Relaxed structures: CoCr2O4

One point defect at a time was put into CoCr2O4: Cr vacancy; Co vacancy; Cr-on-Co antisite. The perfect cell has 28 atoms. Its lattice was held, and the atoms relaxed.

CoCr2O4 (Fd-3m), spin-polarized, relaxed in PBEsol (VASP):
{"group": "Fd-3m", "origin": 2, "cell": {"a": 8.29}, "sites": [["Co", "8a", 0.125, 0.125, 0.125], ["Cr", "16d", 0, 0, 0.5], ["O", "32e", 0.0109, 0.0109, 0.7391]]}

A neutral Cr vacancy in CoCr2O4 (Fd-3m), 28-atom cell, spin-polarized, relaxed in PBEsol (VASP):
{"group": "P2/m", "cell": {"a": 5.862, "b": 5.862, "c": 8.29, "beta": 90.0}, "sites": [["Co", "2m", 0.249, 0, 0.6222], ["Co", "2n", 0.2595, 0.5, 0.8805], ["Cr", "1d", 0.5, 0, 0], ["Cr", "1f", 0, 0.5, 0.5], ["Cr", "1h", 0.5, 0.5, 0.5], ["Cr", "4o", 0.2402, 0.2447, 0.2419], ["O", "2m", 0.0352, 0, 0.2673], ["O", "2m", 0.4786, 0, 0.2388], ["O", "2n", 0.0143, 0.5, 0.258], ["O", "2n", 0.4706, 0.5, 0.2633], ["O", "4o", 0.2513, 0.2743, 0.4866], ["O", "4o", 0.2762, 0.2426, 0.0201]]}

A neutral Co vacancy in CoCr2O4 (Fd-3m), 28-atom cell, spin-polarized, relaxed in PBEsol (VASP):
{"group": "P-4m2", "cell": {"a": 5.862, "c": 8.29}, "sites": [["Co", "1b", 0.5, 0.5, 0], ["Co", "2g", 0, 0.5, 0.7464], ["Cr", "4j", 0, 0.2491, 0.1265], ["Cr", "4k", 0.2463, 0.5, 0.3746], ["O", "4j", 0, 0.2278, 0.8842], ["O", "4j", 0, 0.2895, 0.3521], ["O", "4k", 0.2292, 0.5, 0.1325], ["O", "4k", 0.2709, 0.5, 0.6128]]}

A neutral Cr-on-Co antisite in CoCr2O4 (Fd-3m), 28-atom cell, spin-polarized, relaxed in PBEsol (VASP):
{"group": "P-4m2", "cell": {"a": 5.862, "c": 8.29}, "sites": [["Co", "1b", 0.5, 0.5, 0], ["Co", "2g", 0, 0.5, 0.7519], ["Cr", "1d", 0, 0, 0.5], ["Cr", "4j", 0, 0.2499, 0.1245], ["Cr", "4k", 0.2519, 0.5, 0.3754], ["O", "4j", 0, 0.2273, 0.8868], ["O", "4j", 0, 0.2734, 0.3677], ["O", "4k", 0.2269, 0.5, 0.1375], ["O", "4k", 0.2718, 0.5, 0.6142]]}
